Crystal record: Sc4AgNi2Li (R-3m)

This crystal was built from Sc4RhNi2Zn (R-3m) by replacing Rh by Ag, then replacing Zn by Li.

Structure relaxed by r2SCAN in a DFT program. Relaxed separately: the hybrid HSE06, PBEsol and the machine-learned potential PET-OMat-S.

Computing times, on virtual CPUs of a shared AMD EPYC server
Method | k-points | One run
r2SCAN | 9×9×9 | 79 s on 1 CPU
PBEsol | 9×9×9 | 53 s on 1 CPU
r2SCAN+rVV10 | 9×9×9 | 52 s on 1 CPU
HSE06 | 7×7×7 | 46 s on 8 CPUs
HISS | 7×7×7 | 65 s on 8 CPUs
PET-OMat-S | n/a | under 1 s on 1 CPU
PBEsol+DMFT (w2dynamics) | 8×8×8 | not given
One run is the wall time to compute the 8-atom cell from scratch, at fixed geometry with those k-points, plus any analysis of its bands, orbitals and charges, which differs between methods. DMFT's k-points and times are for primitive cells, which can have fewer atoms, and one run covers its bands and all the iterations of its loop.

The properties listed below are for a state with no moment on Ni. HSE06 tends to make a metal's bands too wide and its moments too large, so a GGA is often nearer to measurement. The density of states is a broadened average over interpolated bands, and can be 20% or more from the value at the Fermi level itself.

The crystal is trigonal (R-3m). Its primitive cell in POSCAR format:
Sc4AgNi2Li
1.0
-2.3052 3.9927 0
2.3052 3.9927 0
-2.3052 -1.3309 -7.5941
Sc Ni Li Ag
4 2 1 1
Direct
0.1259 0.7482 0.6223
0.8741 0.2518 0.3777
0.3765 0.247 0.8704
0.6235 0.753 0.1296
0.2459 0.5082 0.2624
0.7541 0.4918 0.7376
0.5 0 0.5
0 0 0

Property | r2SCAN | HSE06 | PBEsol | PET-OMat-S
Formation energy (eV/atom) | −0.258 | −0.263 | −0.270 | −0.275
Volume per atom (Å³) | 17.47 | 17.62 | 17.01 | 17.68
Bulk modulus (GPa) | 86 | n/a | 88 | 78
Density of states at E_F (states/eV per atom) | 0.69 | 0.58 | 0.72 | n/a
Shear modulus (GPa) | 31 | n/a | 33 | 27
Debye temperature from elasticity (K) | 326 | n/a | 333 | 303
Highest phonon at Γ (cm⁻¹) | n/a | n/a | 403 | 387

It has no band gap in r2SCAN. It has none in HSE06 or HISS either. Dynamical mean-field theory (PBEsol+DMFT in w2dynamics; U = 8.5 eV and J = 0.93 eV on Ni d) describes the paramagnet at 600 K. Such results depend on U and J. The paramagnet is a Fermi liquid. It has a mass enhancement of 1.1 and no large unscreened d moment.

At 0 K, PBEsol finds no imaginary vibration at the zone centre.